Relaxed structures: Al2PAs

A uniaxial stress strained Al2PAs along [100]. Positive strain is tensile. Indices refer to the conventional cell of the ordered crystal (Pmc21). On the hexagonal axes of the simpler crystal in which P and As aren't told apart, [100] is of the type <11-20>. The atoms and the rest of the lattice relaxed, so that the only stress is the imposed one.

Al2PAs (Pmc21), relaxed in mBEEF (VASP):
{"group": "Pmc2_1", "cell": {"a": 3.931, "b": 6.803, "c": 6.452}, "sites": [["Al", "2a", 0, 0.3264, 0.4947], ["Al", "2b", 0.5, 0.1598, 0.0065], ["As", "2a", 0, 0.3318, 0.8753], ["P", "2b", 0.5, 0.1651, 0.3755]]}

Al2PAs (Pmc21), +0.5% uniaxial strain along [100], relaxed in r2SCAN (VASP):
{"group": "Pmc2_1", "cell": {"a": 3.953, "b": 6.798, "c": 6.458}, "sites": [["Al", "2a", 0, 0.3267, 0.4945], ["Al", "2b", 0.5, 0.1599, 0.0066], ["As", "2a", 0, 0.3309, 0.8753], ["P", "2b", 0.5, 0.1658, 0.3756]]}

Al2PAs (Pmc21), +0.5% uniaxial strain along [100], relaxed in PBEsol (GPAW):
{"group": "Pmc2_1", "cell": {"a": 3.959, "b": 6.804, "c": 6.459}, "sites": [["Al", "2a", 0, 0.3265, 0.494], ["Al", "2b", 0.5, 0.1596, 0.0068], ["As", "2a", 0, 0.3307, 0.8753], ["P", "2b", 0.5, 0.166, 0.3758]]}

Al2PAs (Pmc21), +0.5% uniaxial strain along [100], relaxed in mBEEF (VASP):
{"group": "Pmc2_1", "cell": {"a": 3.95, "b": 6.792, "c": 6.447}, "sites": [["Al", "2a", 0, 0.3265, 0.4945], ["Al", "2b", 0.5, 0.1597, 0.0064], ["As", "2a", 0, 0.3309, 0.8755], ["P", "2b", 0.5, 0.1659, 0.3756]]}

Al2PAs (Pmc21), +1% uniaxial strain along [100], relaxed in r2SCAN (VASP):
{"group": "Pmc2_1", "cell": {"a": 3.973, "b": 6.787, "c": 6.453}, "sites": [["Al", "2a", 0, 0.3268, 0.4943], ["Al", "2b", 0.5, 0.1597, 0.0065], ["As", "2a", 0, 0.33, 0.8754], ["P", "2b", 0.5, 0.1667, 0.3758]]}

Al2PAs (Pmc21), +1% uniaxial strain along [100], relaxed in PBEsol (GPAW):
{"group": "Pmc2_1", "cell": {"a": 3.979, "b": 6.792, "c": 6.454}, "sites": [["Al", "2a", 0, 0.3266, 0.4938], ["Al", "2b", 0.5, 0.1594, 0.0067], ["As", "2a", 0, 0.3297, 0.8755], ["P", "2b", 0.5, 0.1669, 0.376]]}

Al2PAs (Pmc21), +1% uniaxial strain along [100], relaxed in mBEEF (VASP):
{"group": "Pmc2_1", "cell": {"a": 3.97, "b": 6.781, "c": 6.442}, "sites": [["Al", "2a", 0, 0.3266, 0.4943], ["Al", "2b", 0.5, 0.1596, 0.0062], ["As", "2a", 0, 0.3301, 0.8757], ["P", "2b", 0.5, 0.1667, 0.3758]]}

Al2PAs (Pmc21), +1.5% uniaxial strain along [100], relaxed in r2SCAN (VASP):
{"group": "Pmc2_1", "cell": {"a": 3.993, "b": 6.775, "c": 6.448}, "sites": [["Al", "2a", 0, 0.3269, 0.4941], ["Al", "2b", 0.5, 0.1596, 0.0063], ["As", "2a", 0, 0.3291, 0.8756], ["P", "2b", 0.5, 0.1676, 0.376]]}

Al2PAs (Pmc21), +1.5% uniaxial strain along [100], relaxed in PBEsol (GPAW):
{"group": "Pmc2_1", "cell": {"a": 3.998, "b": 6.78, "c": 6.448}, "sites": [["Al", "2a", 0, 0.3269, 0.4936], ["Al", "2b", 0.5, 0.1592, 0.0065], ["As", "2a", 0, 0.3287, 0.8757], ["P", "2b", 0.5, 0.1679, 0.3762]]}

Al2PAs (Pmc21), +1.5% uniaxial strain along [100], relaxed in mBEEF (VASP):
{"group": "Pmc2_1", "cell": {"a": 3.989, "b": 6.77, "c": 6.437}, "sites": [["Al", "2a", 0, 0.3267, 0.4941], ["Al", "2b", 0.5, 0.1595, 0.0061], ["As", "2a", 0, 0.3293, 0.8759], ["P", "2b", 0.5, 0.1675, 0.376]]}

Al2PAs (Pmc21), +1.5% uniaxial strain along [100], other dimensions held, relaxed in r2SCAN (VASP):
{"group": "Pmc2_1", "cell": {"a": 3.993, "b": 6.809, "c": 6.463}, "sites": [["Al", "2a", 0, 0.3268, 0.4941], ["Al", "2b", 0.5, 0.1597, 0.0063], ["As", "2a", 0, 0.3298, 0.8757], ["P", "2b", 0.5, 0.1668, 0.376]]}

Al2PAs (Pmc21), +1.5% uniaxial strain along [100], other dimensions held, relaxed in PBEsol (GPAW):
{"group": "Pmc2_1", "cell": {"a": 3.998, "b": 6.816, "c": 6.465}, "sites": [["Al", "2a", 0, 0.3266, 0.4936], ["Al", "2b", 0.5, 0.1594, 0.0065], ["As", "2a", 0, 0.3296, 0.8757], ["P", "2b", 0.5, 0.1671, 0.3761]]}

Al2PAs (Pmc21), +1.5% uniaxial strain along [100], other dimensions held, relaxed in mBEEF (VASP):
{"group": "Pmc2_1", "cell": {"a": 3.989, "b": 6.803, "c": 6.452}, "sites": [["Al", "2a", 0, 0.3266, 0.4941], ["Al", "2b", 0.5, 0.1596, 0.006], ["As", "2a", 0, 0.3299, 0.8759], ["P", "2b", 0.5, 0.1669, 0.376]]}
